Crystal record: InVSe4 (P3m1)

The starting structure is that of NbSe2 (P-6m2), with Nb replaced by equal parts of In and V in one ordered arrangement.

Method
We optimised the atoms and lattice with plane-wave PBE+D3(BJ) in VASP, keeping the symmetry. We then ran r2SCAN+rVV10 (VASP) on the result.

Computing times, on virtual CPUs of a shared server
Method | k-points | One run
PBE+D3(BJ) (VASP) | 11×11×1 | 3.5 min on 8 CPUs
r2SCAN+rVV10 (VASP) | 11×11×1 | 22 min on 16 CPUs
One run is the wall time to compute the 12-atom cell from scratch, at fixed geometry with those k-points, plus any analysis of its bands, orbitals and charges, which differs between methods.

The density of states is a broadened average over interpolated bands, and can be 20% or more from the value at the Fermi level itself. The spins were started parallel, and another order may lie lower.

Structure
The crystal is trigonal (P3m1). Its primitive cell in extended XYZ format, in Å:
12
Lattice="3.4935 0 0 -1.7468 3.0255 0 0 0 24.4904" pbc="T T T"
V 0 2.017 12.368
V 0 0 18.218
Se 0 2.017 22.491
Se 1.747 1.008 16.674
Se 1.747 1.008 8.154
Se 0 2.017 1.67
Se 1.747 1.008 19.736
Se 1.747 1.008 4.485
Se 0 0 10.842
Se 0 0 13.904
In 0 0 24.327
In 0 0 6.319

Properties
Property | Method and value
Formation energy (eV/atom) | PBE+D3(BJ) gives −0.321
Spin moment per atom (μB) | PBE+D3(BJ) gives 0.15, r2SCAN+rVV10 gives 0.17
Volume per atom (Å³) | PBE+D3(BJ) gives 21.57
Density of states within 0.4 eV of E_F (states/eV per atom) | PBE+D3(BJ) gives 0.65, r2SCAN+rVV10 gives 0.52

It has no band gap in PBE+D3(BJ), and the states at the Fermi level are mainly Se p and V d.